Relaxed structures: Y2TiO5

In Y2TiO5, every Ti atom was replaced by Si, Zr or Hf. Each began in the structure of Y2TiO5, and the atoms and the lattice relaxed within its symmetry.

Y2SiO5 (Cmcm), unstable to distortion according to a learned potential, relaxed in PBE (VASP):
{"group": "Cmcm", "cell": {"a": 4.005, "b": 10.782, "c": 10.038}, "sites": [["O", "4c", 0, 0.2923, 0.25], ["O", "8f", 0, 0.055, 0.6267], ["O", "8f", 0, 0.2837, 0.613], ["Si", "4c", 0, 0.1682, 0.75], ["Y", "8f", 0, 0.1412, 0.0758]]}

Y2HfO5 (Cmcm), relaxed in PBE (VASP):
{"group": "Cmcm", "cell": {"a": 4.107, "b": 11.222, "c": 10.881}, "sites": [["Hf", "4c", 0, 0.1769, 0.75], ["O", "4c", 0, 0.2661, 0.25], ["O", "8f", 0, 0.0486, 0.6192], ["O", "8f", 0, 0.2913, 0.588], ["Y", "8f", 0, 0.1394, 0.0659]]}

Y2HfO5 (Cmcm), held on the lattice of Y2TiO5, relaxed in PBE (VASP):
{"group": "Cmcm", "cell": {"a": 4.072, "b": 11.057, "c": 10.505}, "sites": [["Hf", "4c", 0, 0.1791, 0.75], ["O", "4c", 0, 0.2668, 0.25], ["O", "8f", 0, 0.0482, 0.6194], ["O", "8f", 0, 0.2939, 0.5866], ["Y", "8f", 0, 0.1389, 0.0676]]}
